Monoclinic K2AcSbS4 from first principles

This crystal was derived from K2AcSbTe4 (P2/m) by replacing Te by S.

The geometry is from r2SCAN (our DFT code, 590 eV cutoff) under symmetry constraints. Single-point runs followed with the hybrid HSE06 (VASP). Values from PBEsol (our DFT code) follow a separate relaxation.

Computing times, on virtual CPUs of a shared AMD EPYC server
Method | k-points | One run
r2SCAN (our DFT code) | 4×6×3 | 81 s on 1 CPU
PBEsol (our DFT code) | 4×6×3 | 48 s on 1 CPU
mBEEF (VASP) | 4×6×3 | not given
r2SCAN+SOC (our DFT code) | 4×6×3 | 2 min on 2 CPUs
HSE06 (VASP) | 2×3×2 | not given
DSH (VASP) | 2×3×2 | not given
One run is the wall time to compute the 8-atom cell from scratch, at fixed geometry with those k-points, plus any analysis of its bands, orbitals and charges, which differs between methods. One run of DSH (VASP) leaves out the run for its permittivity.

A machine-learned potential finds that this structure, once disturbed, distorts and gains at least 21 meV per atom. Spin-orbit coupling is left out of the properties listed below, though the crystal holds Ac and Sb. The formation energy's elemental references include the S8 molecule.

{"space_group": "P2/m (No. 10)", "abc_angstrom": [7.348, 4.252, 7.756], "angles": [90, 108.41, 90], "sites": [["K", "1a", 0, 0, 0], ["K", "1e", 0.5, 0.5, 0], ["Sb", "1g", 0.5, 0, 0.5], ["S", "2m", 0.2547, 0, 0.7142], ["S", "2n", 0.2779, 0.5, 0.2919], ["Ac", "1f", 0, 0.5, 0.5]]}

K has 6 S at 3.18 to 3.32 Å; Ac has 6 S at 2.97 to 2.98 Å; Sb has 6 S at 2.81 to 2.85 Å.

Property | r2SCAN | HSE06 | PBEsol
Band gap (eV) | 1.69 | 2.08 | 1.46
Formation energy (eV/atom) | −1.489 | n/a | −1.308
Volume per atom (Å³) | 28.74 | n/a | 27.86
Bulk modulus (GPa) | n/a | n/a | 40
Mean electronic permittivity | 5.67 | n/a | 6.27
Shear modulus (GPa) | n/a | n/a | 23

In r2SCAN the gap is indirect; the valence edge is mainly S p and Sb s; the conduction edge is mainly Sb p.

At 0 K, r2SCAN finds it unstable, with imaginary vibration at the zone centre (down to 115i cm⁻¹).